Relaxed structures: Pt2Ni3

In Pt2Ni3, one Pt atom in 10 was replaced by Cu or Ga. All runs used one cell of 25 atoms, in which the atoms and the lattice relaxed.

Pt2Ni3 (I4/mmm), spin-polarized, relaxed in r2SCAN+rVV10:
{"group": "I4/mmm", "cell": {"a": 2.679, "c": 17.374}, "sites": [["Ni", "2a", 0, 0, 0], ["Ni", "4e", 0, 0, 0.4119], ["Pt", "4e", 0, 0, 0.1896]]}

Pt2Ni3 (I4/mmm), spin-polarized, relaxed in HSE06 (doubtful: the cells may be in different spin or electronic states, so their differences needn't come from the stated change):
{"group": "I4/mmm", "cell": {"a": 2.705, "c": 17.727}, "sites": [["Ni", "2a", 0, 0, 0], ["Ni", "4e", 0, 0, 0.4107], ["Pt", "4e", 0, 0, 0.1911]]}

Cu substituting for Pt in Pt2Ni3 (I4/mmm), 1 in 10, spin-polarized, relaxed in r2SCAN:
{"group": "I4", "cell": {"a": 5.95, "c": 17.627}, "sites": [["Cu", "2a", 0, 0, 0.9926], ["Ni", "2a", 0, 0, 0.2108], ["Ni", "2a", 0, 0, 0.3895], ["Ni", "2a", 0, 0, 0.8007], ["Ni", "8c", 0.0993, 0.3015, 0.889], ["Ni", "8c", 0.1001, 0.3012, 0.7114], ["Ni", "8c", 0.1034, 0.2974, 0.2996], ["Pt", "2a", 0, 0, 0.6094], ["Pt", "8c", 0.0996, 0.2994, 0.1092], ["Pt", "8c", 0.1054, 0.3034, 0.49]]}

Cu substituting for Pt in Pt2Ni3 (I4/mmm), 1 in 10, spin-polarized, relaxed in PBEsol:
{"group": "I4", "cell": {"a": 5.917, "c": 17.481}, "sites": [["Cu", "2a", 0, 0, 0.9923], ["Ni", "2a", 0, 0, 0.2118], ["Ni", "2a", 0, 0, 0.3886], ["Ni", "2a", 0, 0, 0.7999], ["Ni", "8c", 0.0994, 0.2978, 0.8887], ["Ni", "8c", 0.1014, 0.3005, 0.3003], ["Ni", "8c", 0.1024, 0.3003, 0.7119], ["Pt", "2a", 0, 0, 0.6091], ["Pt", "8c", 0.0997, 0.2992, 0.1086], ["Pt", "8c", 0.1053, 0.303, 0.4901]]}

Cu substituting for Pt in Pt2Ni3 (I4/mmm), 1 in 10, spin-polarized, relaxed in r2SCAN+rVV10:
{"group": "I4", "cell": {"a": 5.928, "c": 17.539}, "sites": [["Cu", "2a", 0, 0, 0.9925], ["Ni", "2a", 0, 0, 0.2111], ["Ni", "2a", 0, 0, 0.3893], ["Ni", "2a", 0, 0, 0.8005], ["Ni", "8c", 0.0992, 0.3006, 0.8889], ["Ni", "8c", 0.1006, 0.3009, 0.7115], ["Ni", "8c", 0.1028, 0.298, 0.2997], ["Pt", "2a", 0, 0, 0.6094], ["Pt", "8c", 0.0997, 0.2994, 0.1091], ["Pt", "8c", 0.1057, 0.3033, 0.49]]}

Cu substituting for Pt in Pt2Ni3 (I4/mmm), 1 in 10, spin-polarized, relaxed in HSE06 (doubtful: the cells may be in different spin or electronic states, so their differences needn't come from the stated change):
{"group": "I4", "cell": {"a": 6.027, "c": 17.794}, "sites": [["Cu", "2a", 0, 0, 0.9942], ["Ni", "2a", 0, 0, 0.208], ["Ni", "2a", 0, 0, 0.3923], ["Ni", "2a", 0, 0, 0.7991], ["Ni", "8c", 0.0986, 0.3088, 0.7109], ["Ni", "8c", 0.1002, 0.3071, 0.8892], ["Ni", "8c", 0.1028, 0.299, 0.3002], ["Pt", "2a", 0, 0, 0.6089], ["Pt", "8c", 0.0992, 0.2997, 0.1078], ["Pt", "8c", 0.1033, 0.3032, 0.4913]]}

Ga substituting for Pt in Pt2Ni3 (I4/mmm), 1 in 10, spin-polarized, relaxed in r2SCAN:
{"group": "I4", "cell": {"a": 5.956, "c": 17.693}, "sites": [["Ga", "2a", 0, 0, 0.9923], ["Ni", "2a", 0, 0, 0.2112], ["Ni", "2a", 0, 0, 0.3896], ["Ni", "2a", 0, 0, 0.8006], ["Ni", "8c", 0.1004, 0.3042, 0.8881], ["Ni", "8c", 0.1006, 0.3006, 0.7118], ["Ni", "8c", 0.104, 0.2965, 0.2993], ["Pt", "2a", 0, 0, 0.6091], ["Pt", "8c", 0.1001, 0.3005, 0.1101], ["Pt", "8c", 0.1086, 0.3036, 0.49]]}

Ga substituting for Pt in Pt2Ni3 (I4/mmm), 1 in 10, spin-polarized, relaxed in PBEsol:
{"group": "I4", "cell": {"a": 5.939, "c": 17.453}, "sites": [["Ga", "2a", 0, 0, 0.3909], ["Ni", "2a", 0, 0, 0.1999], ["Ni", "2a", 0, 0, 0.6122], ["Ni", "2a", 0, 0, 0.7885], ["Ni", "8c", 0.1002, 0.3004, 0.2877], ["Ni", "8c", 0.1021, 0.2998, 0.7], ["Ni", "8c", 0.1024, 0.3001, 0.1124], ["Pt", "2a", 0, 0, 0.0092], ["Pt", "8c", 0.1002, 0.3001, 0.5096], ["Pt", "8c", 0.1067, 0.3031, 0.8902]]}

Ga substituting for Pt in Pt2Ni3 (I4/mmm), 1 in 10, spin-polarized, relaxed in r2SCAN+rVV10:
{"group": "I4", "cell": {"a": 5.937, "c": 17.59}, "sites": [["Ga", "2a", 0, 0, 0.992], ["Ni", "2a", 0, 0, 0.2115], ["Ni", "2a", 0, 0, 0.3893], ["Ni", "2a", 0, 0, 0.8005], ["Ni", "8c", 0.1003, 0.3036, 0.888], ["Ni", "8c", 0.101, 0.3004, 0.712], ["Ni", "8c", 0.1035, 0.2974, 0.2994], ["Pt", "2a", 0, 0, 0.6092], ["Pt", "8c", 0.1002, 0.3004, 0.11], ["Pt", "8c", 0.1085, 0.3034, 0.49]]}

Ga substituting for Pt in Pt2Ni3 (I4/mmm), 1 in 10, spin-polarized, relaxed in HSE06 (doubtful: the cells may be in different spin or electronic states, so their differences needn't come from the stated change):
{"group": "I4", "cell": {"a": 6.042, "c": 17.815}, "sites": [["Ga", "2a", 0, 0, 0.9996], ["Ni", "2a", 0, 0, 0.2082], ["Ni", "2a", 0, 0, 0.3918], ["Ni", "2a", 0, 0, 0.7998], ["Ni", "8c", 0.0992, 0.3056, 0.711], ["Ni", "8c", 0.1022, 0.3078, 0.8882], ["Ni", "8c", 0.1023, 0.2989, 0.2997], ["Pt", "2a", 0, 0, 0.6079], ["Pt", "8c", 0.0997, 0.3017, 0.1086], ["Pt", "8c", 0.1077, 0.3038, 0.4907]]}
